Computed properties of Gd3ScCu16Ga4 (P-43m)

This crystal was derived from GdCu4In (F-43m) by replacing In by Ga, then replacing 25% of the Gd by Sc in an ordered pattern.

VASP relaxed the cell in PBEsol, with PBE PAW potentials (Sc_sv, Cu, Ga_d, Gd), a 500 eV cutoff, Gaussian smearing of 0.1 eV. A copy was also relaxed with the machine-learned potential PET-OMat-S.

Computing times, on virtual CPUs of a shared Intel Xeon server
Method | k-points | One run
PBEsol (VASP) | 5×5×5 | 8.5 min on 16 CPUs
PET-OMat-S | n/a | under 1 s on 1 CPU
One run is the wall time to compute the 24-atom cell from scratch, at fixed geometry with those k-points, plus any analysis of its bands, orbitals and charges, which differs between methods.

PBEsol: Without U the 4f levels lie too near the Fermi level. The density of states is a broadened average over interpolated bands, and can be 20% or more from the value at the Fermi level itself. The spins were started parallel, and another order may lie lower.

The crystal is cubic, P-43m (No. 215), with a = 6.993 Å. Its sites are Cu 4e (0.375, 0.375, 0.625), 12i (0.122, 0.122, 0.629); Ga 4e (0.242, 0.242, 0.242); Sc 1a (0, 0, 0); Gd 3c (0, 1/2, 1/2).

Formation energy (eV/atom): PET-OMat-S gives −0.250
Spin moment per atom (μB): PBEsol gives 0.88
Volume per atom (Å³): PBEsol gives 14.25, PET-OMat-S gives 14.87
Bulk modulus (GPa): PET-OMat-S gives 103
Density of states within 0.4 eV of E_F (states/eV per atom): PBEsol gives 0.24

It has no band gap in PBEsol.

At 0 K, PET-OMat-S finds no imaginary vibration at the zone centre.